Relaxed structures: NaScPd2

Films of NaScPd2 with (110) faces were cut to different thicknesses. Each has the bulk's composition, and bare surfaces. Indices refer to the conventional cell of the ordered crystal (P4/mmm). The in-plane lattice was held at the bulk's, and all atoms relaxed.

The (110) surface of NaScPd2 (P4/mmm), 4.6 Å film, relaxed in PBE (GPAW):
8
Lattice="7.4677 0 0 0 4.5424 0 0 0 15.2782" pbc="T T F"
Na 0 2.271 6.303
Sc 3.734 2.271 6.386
Pd 2.202 0 6.777
Pd 5.266 0 6.777
Pd 2.202 2.271 8.502
Pd 5.266 2.271 8.502
Sc 3.734 0 8.892
Na 0 0 8.975

The (110) surface of NaScPd2 (P4/mmm), 6.8 Å film, relaxed in PBE (GPAW):
12
Lattice="7.4677 0 0 0 4.5424 0 0 0 17.5565" pbc="T T F"
Na 0 2.271 6.234
Sc 3.734 2.271 6.483
Pd 2.207 0 6.634
Pd 5.261 0 6.634
Na 0 0 8.778
Sc 3.734 0 8.778
Pd 2.153 2.271 8.778
Pd 5.315 2.271 8.778
Pd 2.207 0 10.923
Pd 5.261 0 10.923
Sc 3.734 2.271 11.073
Na 0 2.271 11.322

The (110) surface of NaScPd2 (P4/mmm), 9.1 Å film, relaxed in PBE (GPAW):
16
Lattice="7.4677 0 0 0 4.5424 0 0 0 19.8347" pbc="T T F"
Na 0 2.271 6.218
Sc 3.734 2.271 6.448
Pd 2.207 0 6.667
Pd 5.261 0 6.667
Pd 2.151 2.271 8.666
Pd 5.317 2.271 8.666
Na 0 0 8.756
Sc 3.734 0 8.824
Sc 3.734 2.271 11.011
Na 0 2.271 11.079
Pd 2.151 0 11.169
Pd 5.317 0 11.169
Pd 2.207 2.271 13.168
Pd 5.261 2.271 13.168
Sc 3.734 0 13.386
Na 0 0 13.616
